Relaxed structures: V4AuC2S

In V4AuC2S, one V atom in 16 (site 2 of 2) was replaced by Ti, Fe or Ni. All runs used one cell of 32 atoms, in which the atoms and the lattice relaxed.

V4AuC2S (P-6m2), relaxed in r2SCAN+rVV10:
{"group": "P-6m2", "cell": {"a": 3.03, "c": 11.775}, "sites": [["Au", "1a", 0, 0, 0], ["C", "2i", "2/3", "1/3", 0.2675], ["S", "1d", "1/3", "2/3", 0.5], ["V", "2g", 0, 0, 0.3612], ["V", "2h", "1/3", "2/3", 0.1853]]}

V4AuC2S (P-6m2), relaxed in HSE06:
{"group": "P-6m2", "cell": {"a": 3.022, "c": 11.722}, "sites": [["Au", "1a", 0, 0, 0], ["C", "2i", "2/3", "1/3", 0.2684], ["S", "1d", "1/3", "2/3", 0.5], ["V", "2g", 0, 0, 0.3619], ["V", "2h", "1/3", "2/3", 0.1892]]}

Ti substituting for V (site 2 of 2) in V4AuC2S (P-6m2), 1 in 16, relaxed in r2SCAN:
{"group": "P3m1", "cell": {"a": 6.1, "c": 11.804}, "sites": [["Au", "1b", "1/3", "2/3", 0.0018], ["Au", "3d", 0.3427, 0.1713, 0.9979], ["C", "1c", "2/3", "1/3", 0.2689], ["C", "1c", "2/3", "1/3", 0.7322], ["C", "3d", 0.1663, 0.3325, 0.7318], ["C", "3d", 0.167, 0.3341, 0.2698], ["S", "1a", 0, 0, 0.5], ["S", "3d", 0.5002, 0.0004, 0.501], ["Ti", "1a", 0, 0, 0.1747], ["V", "1a", 0, 0, 0.8143], ["V", "1b", "1/3", "2/3", 0.3628], ["V", "1b", "1/3", "2/3", 0.6381], ["V", "3d", 0.0009, 0.5005, 0.1886], ["V", "3d", 0.0021, 0.5011, 0.8126], ["V", "3d", 0.3317, 0.1659, 0.3617], ["V", "3d", 0.3327, 0.1663, 0.639]]}

Ti substituting for V (site 2 of 2) in V4AuC2S (P-6m2), 1 in 16, relaxed in PBEsol:
{"group": "P3m1", "cell": {"a": 6.009, "c": 11.85}, "sites": [["Au", "1b", "1/3", "2/3", 0.0016], ["Au", "3d", 0.3404, 0.1702, 0.998], ["C", "1c", "2/3", "1/3", 0.2694], ["C", "1c", "2/3", "1/3", 0.7316], ["C", "3d", 0.1664, 0.3329, 0.7311], ["C", "3d", 0.1674, 0.3347, 0.2704], ["S", "1a", 0, 0, 0.5001], ["S", "3d", 0.5003, 0.0006, 0.5009], ["Ti", "1a", 0, 0, 0.176], ["V", "1a", 0, 0, 0.8144], ["V", "1b", "1/3", "2/3", 0.3638], ["V", "1b", "1/3", "2/3", 0.6372], ["V", "3d", 0.0011, 0.5005, 0.1876], ["V", "3d", 0.0017, 0.5008, 0.8132], ["V", "3d", 0.332, 0.166, 0.3626], ["V", "3d", 0.333, 0.1665, 0.6381]]}

Ti substituting for V (site 2 of 2) in V4AuC2S (P-6m2), 1 in 16, relaxed in r2SCAN+rVV10:
{"group": "P3m1", "cell": {"a": 6.081, "c": 11.779}, "sites": [["Au", "1b", "1/3", "2/3", 0.0018], ["Au", "3d", 0.3425, 0.1713, 0.9979], ["C", "1c", "2/3", "1/3", 0.2686], ["C", "1c", "2/3", "1/3", 0.7325], ["C", "3d", 0.1662, 0.3325, 0.732], ["C", "3d", 0.1671, 0.3341, 0.2695], ["S", "1a", 0, 0, 0.5001], ["S", "3d", 0.5002, 0.0004, 0.5009], ["Ti", "1a", 0, 0, 0.1742], ["V", "1a", 0, 0, 0.8151], ["V", "1b", "1/3", "2/3", 0.363], ["V", "1b", "1/3", "2/3", 0.638], ["V", "3d", 0.0009, 0.5005, 0.1878], ["V", "3d", 0.0022, 0.5011, 0.8133], ["V", "3d", 0.3317, 0.1659, 0.3618], ["V", "3d", 0.3327, 0.1664, 0.6389]]}

Ti substituting for V (site 2 of 2) in V4AuC2S (P-6m2), 1 in 16, relaxed in HSE06:
{"group": "P3m1", "cell": {"a": 6.056, "c": 11.756}, "sites": [["Au", "1b", "1/3", "2/3", 0.0022], ["Au", "3d", 0.342, 0.171, 0.9976], ["C", "1c", "2/3", "1/3", 0.2697], ["C", "1c", "2/3", "1/3", 0.7318], ["C", "3d", 0.1662, 0.3324, 0.7309], ["C", "3d", 0.1669, 0.3338, 0.2707], ["S", "1a", 0, 0, 0.5001], ["S", "3d", 0.5001, 0.0002, 0.5011], ["Ti", "1a", 0, 0, 0.1767], ["V", "1a", 0, 0, 0.8111], ["V", "1b", "1/3", "2/3", 0.3635], ["V", "1b", "1/3", "2/3", 0.6373], ["V", "3d", 0.0008, 0.5004, 0.1919], ["V", "3d", 0.0024, 0.5012, 0.8097], ["V", "3d", 0.3318, 0.1659, 0.3626], ["V", "3d", 0.3326, 0.1663, 0.638]]}

Fe substituting for V (site 2 of 2) in V4AuC2S (P-6m2), 1 in 16, relaxed in r2SCAN:
{"group": "P3m1", "cell": {"a": 6.065, "c": 11.78}, "sites": [["Au", "1b", "1/3", "2/3", 0.0006], ["Au", "3d", 0.3253, 0.1626, 0.0004], ["C", "1c", "2/3", "1/3", 0.265], ["C", "1c", "2/3", "1/3", 0.7328], ["C", "3d", 0.1662, 0.3324, 0.7322], ["C", "3d", 0.1665, 0.333, 0.2663], ["Fe", "1a", 0, 0, 0.2017], ["S", "1a", 0, 0, 0.4992], ["S", "3d", 0.0003, 0.5001, 0.4996], ["V", "1a", 0, 0, 0.8135], ["V", "1b", "1/3", "2/3", 0.3635], ["V", "1b", "1/3", "2/3", 0.6383], ["V", "3d", 0.0008, 0.5004, 0.1843], ["V", "3d", 0.3359, 0.168, 0.6376], ["V", "3d", 0.336, 0.168, 0.36], ["V", "3d", 0.5006, 0.0012, 0.8148]]}

Fe substituting for V (site 2 of 2) in V4AuC2S (P-6m2), 1 in 16, relaxed in PBEsol:
{"group": "P3m1", "cell": {"a": 5.99, "c": 11.784}, "sites": [["Au", "1b", "1/3", "2/3", 0.0006], ["Au", "3d", 0.3261, 0.1631, 0.0005], ["C", "1c", "2/3", "1/3", 0.2659], ["C", "1c", "2/3", "1/3", 0.7319], ["C", "3d", 0.1663, 0.3327, 0.7317], ["C", "3d", 0.1666, 0.3332, 0.2667], ["Fe", "1a", 0, 0, 0.2001], ["S", "1a", 0, 0, 0.4992], ["S", "3d", 0.0002, 0.5001, 0.4996], ["V", "1a", 0, 0, 0.814], ["V", "1b", "1/3", "2/3", 0.3638], ["V", "1b", "1/3", "2/3", 0.6378], ["V", "3d", 0.0008, 0.5004, 0.184], ["V", "3d", 0.3351, 0.1675, 0.6372], ["V", "3d", 0.3355, 0.1677, 0.3606], ["V", "3d", 0.5006, 0.0013, 0.8153]]}

Fe substituting for V (site 2 of 2) in V4AuC2S (P-6m2), 1 in 16, relaxed in r2SCAN+rVV10:
{"group": "P3m1", "cell": {"a": 6.046, "c": 11.752}, "sites": [["Au", "1b", "1/3", "2/3", 0.0005], ["Au", "3d", 0.325, 0.1625, 0.0006], ["C", "1c", "2/3", "1/3", 0.2648], ["C", "1c", "2/3", "1/3", 0.7331], ["C", "3d", 0.1662, 0.3324, 0.7326], ["C", "3d", 0.1666, 0.3331, 0.2659], ["Fe", "1a", 0, 0, 0.2006], ["S", "1a", 0, 0, 0.4992], ["S", "3d", 0.0003, 0.5002, 0.4996], ["V", "1a", 0, 0, 0.8142], ["V", "1b", "1/3", "2/3", 0.3634], ["V", "1b", "1/3", "2/3", 0.6383], ["V", "3d", 0.0005, 0.5003, 0.1836], ["V", "3d", 0.3357, 0.1679, 0.3599], ["V", "3d", 0.3359, 0.168, 0.6376], ["V", "3d", 0.5007, 0.0013, 0.8156]]}

Fe substituting for V (site 2 of 2) in V4AuC2S (P-6m2), 1 in 16, relaxed in HSE06:
{"group": "P3m1", "cell": {"a": 6.015, "c": 11.744}, "sites": [["Au", "1b", "1/3", "2/3", 0], ["Au", "3d", 0.3288, 0.1644, 0.0001], ["C", "1c", "2/3", "1/3", 0.2641], ["C", "1c", "2/3", "1/3", 0.7323], ["C", "3d", 0.1654, 0.3309, 0.7311], ["C", "3d", 0.1661, 0.3322, 0.2682], ["Fe", "1a", 0, 0, 0.2058], ["S", "1a", 0, 0, 0.4988], ["S", "3d", 0.0007, 0.5004, 0.5], ["V", "1a", 0, 0, 0.8114], ["V", "1b", "1/3", "2/3", 0.3657], ["V", "1b", "1/3", "2/3", 0.6364], ["V", "3d", 0.0025, 0.5012, 0.1872], ["V", "3d", 0.3375, 0.1688, 0.636], ["V", "3d", 0.3396, 0.1698, 0.3615], ["V", "3d", 0.5002, 0.0003, 0.8112]]}

Ni substituting for V (site 2 of 2) in V4AuC2S (P-6m2), 1 in 16, relaxed in r2SCAN:
{"group": "P3m1", "cell": {"a": 6.079, "c": 11.766}, "sites": [["Au", "1b", "1/3", "2/3", 0.0029], ["Au", "3d", 0.3311, 0.1655, 0.9996], ["C", "1c", "2/3", "1/3", 0.2664], ["C", "1c", "2/3", "1/3", 0.7324], ["C", "3d", 0.1648, 0.3295, 0.2659], ["C", "3d", 0.166, 0.332, 0.7324], ["Ni", "1a", 0, 0, 0.1861], ["S", "1a", 0, 0, 0.4986], ["S", "3d", 0.5001, 0.0003, 0.5002], ["V", "1a", 0, 0, 0.8141], ["V", "1b", "1/3", "2/3", 0.3678], ["V", "1b", "1/3", "2/3", 0.6373], ["V", "3d", 0.0076, 0.5038, 0.189], ["V", "3d", 0.3273, 0.1637, 0.3591], ["V", "3d", 0.3348, 0.1674, 0.6377], ["V", "3d", 0.5, 0.0001, 0.8142]]}

Ni substituting for V (site 2 of 2) in V4AuC2S (P-6m2), 1 in 16, relaxed in PBEsol:
{"group": "P3m1", "cell": {"a": 6.003, "c": 11.764}, "sites": [["Au", "1b", "1/3", "2/3", 0.0025], ["Au", "3d", 0.3309, 0.1654, 0.9998], ["C", "1c", "2/3", "1/3", 0.267], ["C", "1c", "2/3", "1/3", 0.7315], ["C", "3d", 0.1652, 0.3303, 0.2664], ["C", "3d", 0.1663, 0.3325, 0.7319], ["Ni", "1a", 0, 0, 0.1867], ["S", "1a", 0, 0, 0.4988], ["S", "3d", 0.5003, 0.0006, 0.5002], ["V", "1a", 0, 0, 0.8143], ["V", "1b", "1/3", "2/3", 0.3683], ["V", "1b", "1/3", "2/3", 0.6365], ["V", "3d", 0.0065, 0.5032, 0.1879], ["V", "3d", 0.3283, 0.1642, 0.3602], ["V", "3d", 0.3344, 0.1672, 0.637], ["V", "3d", 0.5002, 0.0004, 0.8147]]}

Ni substituting for V (site 2 of 2) in V4AuC2S (P-6m2), 1 in 16, relaxed in r2SCAN+rVV10:
{"group": "P3m1", "cell": {"a": 6.059, "c": 11.739}, "sites": [["Au", "1b", "1/3", "2/3", 0.0026], ["Au", "3d", 0.3311, 0.1655, 0.9999], ["C", "1c", "2/3", "1/3", 0.2661], ["C", "1c", "2/3", "1/3", 0.7327], ["C", "3d", 0.1647, 0.3294, 0.2654], ["C", "3d", 0.166, 0.332, 0.7328], ["Ni", "1a", 0, 0, 0.1851], ["S", "1a", 0, 0, 0.4987], ["S", "3d", 0.5001, 0.0003, 0.5002], ["V", "1a", 0, 0, 0.8149], ["V", "1b", "1/3", "2/3", 0.3677], ["V", "1b", "1/3", "2/3", 0.6373], ["V", "3d", 0.0073, 0.5037, 0.1881], ["V", "3d", 0.3273, 0.1637, 0.3592], ["V", "3d", 0.3348, 0.1674, 0.6377], ["V", "3d", 0.5001, 0.0002, 0.815]]}

Ni substituting for V (site 2 of 2) in V4AuC2S (P-6m2), 1 in 16, relaxed in HSE06:
{"group": "P3m1", "cell": {"a": 6.029, "c": 11.743}, "sites": [["Au", "1b", "1/3", "2/3", 0.0032], ["Au", "3d", 0.3353, 0.1676, 0.999], ["C", "1c", "2/3", "1/3", 0.2675], ["C", "1c", "2/3", "1/3", 0.7323], ["C", "3d", 0.1629, 0.3259, 0.2666], ["C", "3d", 0.1651, 0.3302, 0.7312], ["Ni", "1a", 0, 0, 0.1838], ["S", "1a", 0, 0, 0.4991], ["S", "3d", 0.0003, 0.5002, 0.5001], ["V", "1a", 0, 0, 0.8125], ["V", "1b", "1/3", "2/3", 0.369], ["V", "1b", "1/3", "2/3", 0.6361], ["V", "3d", 0.0019, 0.5009, 0.8109], ["V", "3d", 0.01, 0.505, 0.1934], ["V", "3d", 0.3263, 0.1631, 0.3611], ["V", "3d", 0.3359, 0.1679, 0.6365]]}
